Monoclinic ZrHf5C6 from first principles

This crystal was modelled from ZrTi5N6 (C2/m; itself made from TiN by substitution) by replacing Ti by Hf, then replacing N by C.

VASP relaxed the cell in PBE, with PBE PAW potentials (C, Zr_sv, Hf_pv), a 520 eV cutoff, Gaussian smearing of 0.1 eV. A copy was also relaxed with the machine-learned potential PET-MAD-S 1.6.

Computing times, on virtual CPUs of a shared server
Method | k-points | One run
PBE (VASP) | 9×6×9 | 2.9 min on 6 CPUs
SCAN (VASP) | 9×6×9 | 3.3 min on 16 CPUs
PET-MAD-S 1.6 | n/a | under 1 s on 1 CPU
One run is the wall time to compute the 12-atom cell from scratch, at fixed geometry with those k-points, plus any analysis of its bands, orbitals and charges, which differs between methods.

The formation energy's elemental references include diamond-cubic C. The density of states is a broadened average over interpolated bands, and can be 20% or more from the value at the Fermi level itself.

The crystal is monoclinic (C2/m). Its primitive cell in extended XYZ format, in Å:
12
Lattice="0 -3.2947 0 1.9043 0 -5.3768 6.6514 1.6474 5.378" pbc="T T T"
C 4.756 -1.647 -1.345
C 3.799 0 1.346
C 6.952 0 0.453
C 6.015 -1.647 3.126
C 2.541 0 -3.124
C 1.603 -1.647 -0.452
Hf 2.22 -1.647 1.795
Hf 3.175 0 -0.895
Hf 4.432 0 3.583
Hf 5.38 -1.647 0.896
Hf 0.952 -1.647 -2.688
Zr 0 0 0

Property | Method and value
Formation energy (eV/atom) | PBE gives −0.997, PET-MAD-S 1.6 gives −1.110
Volume per atom (Å³) | PBE gives 12.63, PET-MAD-S 1.6 gives 12.61
Bulk modulus (GPa) | PET-MAD-S 1.6 gives 215
Density of states within 0.4 eV of E_F (states/eV per atom) | PBE gives 0.15

It has no band gap in PBE, and the states at the Fermi level are mainly C p and Hf d.

At 0 K, PET-MAD-S 1.6 finds no imaginary vibration in a supercell of 24 atoms.